AgTeCl5F (I4mm)

This crystal was modelled from AgTeF6 (C2/m) by replacing 83.3% of the F by Cl in an ordered pattern.

Method
The geometry is from r2SCAN (VASP, 520 eV cutoff) under symmetry constraints. Values from PBEsol (GPAW) and the machine-learned potential PET-MAD-S 1.6 follow a separate relaxation.

Computing times, on virtual CPUs of a shared Intel Xeon server
Method | k-points | One run
r2SCAN (VASP) | 7×7×7 | not given
r2SCAN (GPAW) | 7×7×7 | 3.5 min on 8 CPUs
PBEsol (GPAW) | 7×7×7 | 4.1 min on 2 CPUs
r2SCAN-L (VASP) | 7×7×7 | not given
HSE06 (VASP) | 6×6×6 | not given
PET-MAD-S 1.6 | n/a | under 1 s on 1 CPU
One run is the wall time to compute the 8-atom cell from scratch, at fixed geometry with those k-points, plus any analysis of its bands, orbitals and charges, which differs between methods. HSE06 (VASP) takes its exact exchange from every second k-point along each axis.

A machine-learned potential finds that this structure, once disturbed, distorts and gains at least 28 meV per atom. The density of states is a broadened average over interpolated bands, and can be 20% or more from the value at the Fermi level itself.

Structure
Tetragonal, I4mm (No. 107), with a = 7.159 Å, c = 9.395 Å
Cl 8c (0.243, 0.243, 0.486), 2a (0, 0, 0.754)
F 2a (0, 0, 0.280)
Ag 2a (0, 0, 0.029)
Te 2a (0, 0, 0.493)

Properties
Formation energy (eV/atom): r2SCAN gives −0.780, PBEsol gives −0.721, PET-MAD-S 1.6 gives −0.771
Volume per atom (Å³): r2SCAN gives 30.10, PBEsol gives 29.29, PET-MAD-S 1.6 gives 30.19
Density of states within 0.4 eV of E_F (states/eV per atom): r2SCAN gives 0.16, PBEsol gives 0.15

It has no band gap in r2SCAN. It has none in HSE06 either.

Stability
At 0 K, PET-MAD-S 1.6 finds it unstable, with imaginary vibration at the zone centre (down to 33i cm⁻¹).